Relaxed structures: Sn3GeS4Se4

Sheets with different numbers of (100) layers were taken from layered Sn3GeS4Se4, stacked as in the bulk. Indices refer to the conventional cell of the ordered crystal (Pm). Each sheet stands free in vacuum, and its atoms and in-plane lattice relaxed.

Sn3GeS4Se4 (Pm), relaxed in rVV10 (our DFT code):
{"group": "Pm", "cell": {"a": 5.955, "b": 3.785, "c": 13.061, "beta": 90.21}, "sites": [["Ge", "1b", 0.9906, 0.5, 0.2476], ["S", "1a", 0.2265, 0, 0.3229], ["S", "1a", 0.7612, 0, 0.668], ["S", "1b", 0.2376, 0.5, 0.0974], ["S", "1b", 0.7574, 0.5, 0.916], ["Se", "1a", 0.2848, 0, 0.8401], ["Se", "1a", 0.7275, 0, 0.1698], ["Se", "1b", 0.2797, 0.5, 0.5779], ["Se", "1b", 0.7251, 0.5, 0.4094], ["Sn", "1a", 0.0003, 0, 0.4947], ["Sn", "1a", 0.0005, 0, 0.0046], ["Sn", "1b", 0.009, 0.5, 0.7516]]}

Sn3GeS4Se4 (Pm), relaxed in r2SCAN+D3(BJ) (our DFT code):
{"group": "Pm", "cell": {"a": 6.1, "b": 3.688, "c": 12.739, "beta": 90.53}, "sites": [["Ge", "1b", 0.9881, 0.5, 0.2482], ["S", "1a", 0.2147, 0, 0.3226], ["S", "1a", 0.7735, 0, 0.6672], ["S", "1b", 0.2242, 0.5, 0.0982], ["S", "1b", 0.7674, 0.5, 0.9144], ["Se", "1a", 0.2731, 0, 0.8411], ["Se", "1a", 0.7383, 0, 0.1698], ["Se", "1b", 0.2693, 0.5, 0.5785], ["Se", "1b", 0.739, 0.5, 0.4094], ["Sn", "1a", 0.0019, 0, 0.4952], ["Sn", "1a", 0.9985, 0, 0.0044], ["Sn", "1b", 0.0118, 0.5, 0.7511]]}

A sheet of Sn3GeS4Se4 (Pm), 1 layer, relaxed in HSE06+D3 (VASP):
12
Lattice="3.6734 0 0 0 12.6849 0 0 0 16.3333" pbc="T T F"
Se 0 10.508 6.507
Se 1.837 7.446 6.568
S 1.837 1.11 6.716
S 0 4.216 6.809
Ge 1.837 9.529 8.031
Sn 0 12.632 8.084
Sn 1.837 3.165 8.248
Sn 0 6.402 8.19
S 0 8.628 9.417
S 1.837 11.445 9.444
Se 0 2.001 9.812
Se 1.837 5.369 9.821

A sheet of Sn3GeS4Se4 (Pm), 1 layer, relaxed in rVV10 (our DFT code):
12
Lattice="3.7629 0 0 0 12.9705 0 0 0 16.3333" pbc="T T F"
Se 1.881 7.605 6.515
Se 0 10.752 6.454
S 1.881 1.138 6.677
S 0 4.307 6.768
Ge 1.881 9.747 8.036
Sn 0 12.918 8.083
Sn 1.881 3.236 8.246
Sn 0 6.547 8.187
S 0 8.816 9.466
S 1.881 11.705 9.488
Se 0 2.045 9.861
Se 1.881 5.492 9.867

A sheet of Sn3GeS4Se4 (Pm), 1 layer, relaxed in r2SCAN+D3(BJ) (our DFT code):
12
Lattice="3.6872 0 0 0 12.7212 0 0 0 16.3333" pbc="T T F"
Se 0 10.542 6.498
Se 1.844 7.463 6.554
S 1.844 1.113 6.709
S 0 4.225 6.797
Ge 1.844 9.556 8.031
Sn 0 12.67 8.089
Sn 0 6.419 8.183
Sn 1.844 3.175 8.25
S 0 8.648 9.429
S 1.844 11.48 9.458
Se 0 2.009 9.824
Se 1.844 5.387 9.827

A sheet of Sn3GeS4Se4 (Pm), 2 layers, relaxed in HSE06+D3 (VASP):
24
Lattice="3.6731 0 0 0 12.6848 0 0 0 22.2889" pbc="T T F"
Se 1.837 7.399 6.425
Se 0 10.453 6.367
S 1.837 1.049 6.557
S 0 4.168 6.646
Ge 1.837 9.477 7.891
Sn 0 12.583 7.935
Sn 0 6.347 8.04
Sn 1.837 3.109 8.08
S 0 8.574 9.275
S 1.837 11.398 9.297
Se 0 1.957 9.647
Se 1.837 5.307 9.662
Se 0 10.59 12.63
Se 1.837 7.538 12.655
S 1.837 1.167 12.846
S 0 4.276 12.903
Ge 1.837 9.606 14.144
Sn 0 0.014 14.222
Sn 0 6.48 14.263
Sn 1.837 3.237 14.352
S 0 8.691 15.52
S 1.837 11.512 15.577
Se 0 2.087 15.926
Se 1.837 5.451 15.9

A sheet of Sn3GeS4Se4 (Pm), 2 layers, relaxed in rVV10 (our DFT code):
24
Lattice="3.7762 0 0 0 13.0131 0 0 0 22.2889" pbc="T T F"
Se 1.888 7.601 6.535
Se 0 10.741 6.468
S 1.888 1.095 6.644
S 0 4.303 6.745
Ge 1.888 9.748 8.054
Sn 0 12.934 8.065
Sn 1.888 3.201 8.203
Sn 0 6.529 8.196
S 0 8.812 9.483
S 1.888 11.731 9.484
Se 0 2.027 9.824
Se 1.888 5.452 9.859
Se 1.888 7.725 12.428
Se 0 10.871 12.448
S 1.888 1.16 12.688
S 0 4.346 12.704
Ge 1.888 9.846 14.009
Sn 0 6.634 14.082
Sn 0 13.002 14.115
Sn 1.888 3.297 14.204
S 0 8.875 15.413
S 1.888 11.783 15.506
Se 0 2.133 15.839
Se 1.888 5.586 15.767

A sheet of Sn3GeS4Se4 (Pm), 2 layers, relaxed in r2SCAN+D3(BJ) (our DFT code):
24
Lattice="3.6886 0 0 0 12.7264 0 0 0 22.2889" pbc="T T F"
Se 0 10.49 6.442
Se 1.844 7.422 6.495
S 1.844 1.051 6.62
S 0 4.185 6.704
Ge 1.844 9.511 7.976
Sn 0 12.629 8.015
Sn 1.844 3.12 8.148
Sn 0 6.367 8.114
S 0 8.599 9.373
S 1.844 11.446 9.393
Se 0 1.971 9.728
Se 1.844 5.322 9.743
Se 0 10.631 12.549
Se 1.844 7.565 12.555
S 1.844 1.162 12.769
S 0 4.28 12.808
Ge 1.844 9.638 14.069
Sn 0 0.011 14.161
Sn 0 6.5 14.169
Sn 1.844 3.246 14.275
S 0 8.709 15.453
S 1.844 11.549 15.524
Se 1.844 5.473 15.817
Se 0 2.099 15.862
